Crystal record: Rh3Pt2Cu3 (P4mm)

Rh3Pt2Cu3 was modelled from Co3Pt2Cu3 (P4mm; itself made from Ni3Fe by substitution) by replacing Co by Rh.

How was it computed?
PBEsol: plane-wave DFT (GPAW), gave the structure
PET-OMat-S: machine-learned potential, relaxed for itself
MS2: meta-GGA DFT (VASP), at the PBEsol geometry

Computing times, on virtual CPUs of a shared server
Method | k-points | One run
PBEsol (GPAW) | 11×11×5 | 2 min on 6 CPUs
MS2 (VASP) | 11×11×5 | not given
PET-OMat-S | n/a | under 1 s on 1 CPU
One run is the wall time to compute the 8-atom cell from scratch, at fixed geometry with those k-points, plus any analysis of its bands, orbitals and charges, which differs between methods.

The density of states is a broadened average over interpolated bands, and can be 20% or more from the value at the Fermi level itself.

Where are the atoms?
The crystal is tetragonal, P4mm (No. 99), with a = 3.793 Å, c = 7.385 Å. Its sites are Rh 1b (1/2, 1/2, 0.502), 2c (0, 1/2, 0.750); Cu 1b (1/2, 1/2, 0.009), 2c (0, 1/2, 0.246); Pt 1a (0, 0, 0.009), 1a (0, 0, 0.488).

What does the calculation predict?
Formation energy (eV/atom): PBEsol gives −0.015, PET-OMat-S gives −0.026
Volume per atom (Å³): PBEsol gives 13.28, PET-OMat-S gives 13.73
Bulk modulus (GPa): PET-OMat-S gives 198
Density of states at E_F (states/eV per atom): PBEsol gives 1.23, MS2 gives 1.06

It has no band gap in PBEsol, and the states at the Fermi level are mainly Rh d and Pt d.

What is known of its stability?
At 0 K, PET-OMat-S finds no imaginary vibration in a supercell of 32 atoms.